Relaxed structures: AgScS2

Films of AgScS2 with (11-20) faces were cut to different thicknesses. Each has the bulk's composition, and bare surfaces. The in-plane lattice was held at the bulk's, and all atoms relaxed.

The (11-20) surface of AgScS2 (R3m), 3.8 Å film, relaxed in PBE (VASP):
8
Lattice="7.213 -0.0002 0 -1.9665 6.2202 0 0 0 14.8831" pbc="T T F"
S 4.361 4.33 6.279
S 0.994 1.883 6.36
Sc 6.23 3.082 7.322
Ag 2.084 4.149 7.266
Ag 3.068 1.039 7.617
Sc 5.246 6.192 7.561
S 0.01 4.994 8.523
S 5.344 1.219 8.604

The (11-20) surface of AgScS2 (R3m), 5.6 Å film, relaxed in PBE (VASP):
12
Lattice="7.213 -0.0002 0 -1.9665 6.2202 0 0 0 16.7661" pbc="T T F"
S 4.405 4.877 6.296
S 0.87 1.675 6.376
Ag 2.561 3.381 6.522
Sc -1.002 3.263 6.743
Sc 7.053 0.027 8.383
Ag 2.65 1.177 8.383
S 5.115 1.726 8.383
S 0.059 4.787 8.383
Sc -1.002 3.263 10.023
Ag 2.561 3.381 10.244
S 0.87 1.675 10.39
S 4.405 4.877 10.47

The (11-20) surface of AgScS2 (R3m), 7.5 Å film, relaxed in PBE (VASP):
16
Lattice="7.213 -0.0002 0 -1.9665 6.2202 0 0 0 18.6492" pbc="T T F"
S 4.488 4.815 6.181
S 0.887 1.697 6.349
Ag 2.631 3.355 6.492
Sc -0.993 3.231 6.926
Sc 7.101 0.056 8.139
Ag 2.795 1.044 8.159
S 5.144 1.694 8.512
S 0.036 4.775 8.497
S 4.161 4.804 10.138
S 1.019 1.665 10.152
Sc 6.118 3.166 10.51
Ag 1.811 4.154 10.49
Sc -0.009 0.121 11.723
Ag 3.614 0.245 12.157
S -0.096 4.807 12.3
S 5.471 1.705 12.469
